Relaxed structures: PtPdSi2

Films of PtPdSi2 with (010) faces were cut to different thicknesses. Each has the bulk's composition, and bare surfaces. Indices refer to the conventional cell of the ordered crystal (P21/m). The in-plane lattice was held at the bulk's, and all atoms relaxed.

PtPdSi2 (P21/m), relaxed in PBEsol (CP2K):
{"group": "P2_1/m", "cell": {"a": 5.581, "b": 3.562, "c": 5.982, "beta": 90.18}, "sites": [["Pd", "2e", 0.4976, 0.75, 0.3108], ["Pt", "2e", 0.0027, 0.25, 0.8068], ["Si", "2e", 0.1773, 0.25, 0.4179], ["Si", "2e", 0.3197, 0.75, 0.9185]]}

The (010) surface of PtPdSi2 (P21/m), 3.6 Å film, relaxed in PBEsol (CP2K):
8
Lattice="5.982 -0.0024 0 -0.0151 5.5814 0 0 0 14.7807" pbc="T T F"
Si -0.004 1.366 6.084
Si 2.98 4.214 6.084
Pt 1.495 -0.001 7.386
Pt 4.486 -0.002 7.394
Pd 1.488 2.79 7.392
Pd 4.479 2.789 7.388
Si 2.987 1.365 8.696
Si -0.011 4.215 8.696

The (010) surface of PtPdSi2 (P21/m), 5.3 Å film, relaxed in PBE (GPAW):
12
Lattice="6.0766 0.0007 0 -0.0124 5.6466 0 0 0 16.5613" pbc="T T F"
Si 5.73 1.801 6.628
Si 3.38 4.655 6.584
Pd 1.864 2.783 6.662
Pt 1.19 5.596 6.687
Pt 4.843 0.019 8.281
Si 2.575 1.072 8.281
Pd 4.223 2.851 8.281
Si 0.449 3.889 8.281
Si 5.73 1.801 9.933
Pd 1.864 2.783 9.899
Pt 1.19 5.596 9.874
Si 3.38 4.655 9.977

The (010) surface of PtPdSi2 (P21/m), 5.3 Å film, relaxed in PBEsol (CP2K):
12
Lattice="5.982 -0.0024 0 -0.0151 5.5814 0 0 0 16.5613" pbc="T T F"
Si 5.603 1.781 6.594
Si 3.358 4.605 6.554
Pd 1.834 2.744 6.659
Pt 1.166 5.528 6.686
Pt 4.773 0.022 8.281
Si 2.522 1.058 8.281
Pd 4.158 2.824 8.281
Si 0.459 3.833 8.281
Pd 1.834 2.744 9.902
Pt 1.166 5.528 9.875
Si 5.603 1.781 9.967
Si 3.358 4.605 10.007

The (010) surface of PtPdSi2 (P21/m), 7.1 Å film, relaxed in PBEsol (CP2K):
16
Lattice="5.982 -0.0024 0 -0.0151 5.5814 0 0 0 18.342" pbc="T T F"
Si 3.377 4.609 6.519
Si 5.607 1.811 6.568
Pd 1.859 2.742 6.688
Pt 1.187 5.537 6.671
Pt 4.796 0.024 8.224
Si 2.512 1.013 8.308
Pd 4.161 2.807 8.328
Si 0.469 3.851 8.251
Pd 1.805 2.772 10.014
Si 3.455 4.566 10.034
Si 5.498 1.728 10.091
Pt 1.171 5.555 10.118
Pt 4.78 0.042 11.671
Pd 4.108 2.837 11.654
Si 2.59 0.97 11.823
Si 0.36 3.768 11.775
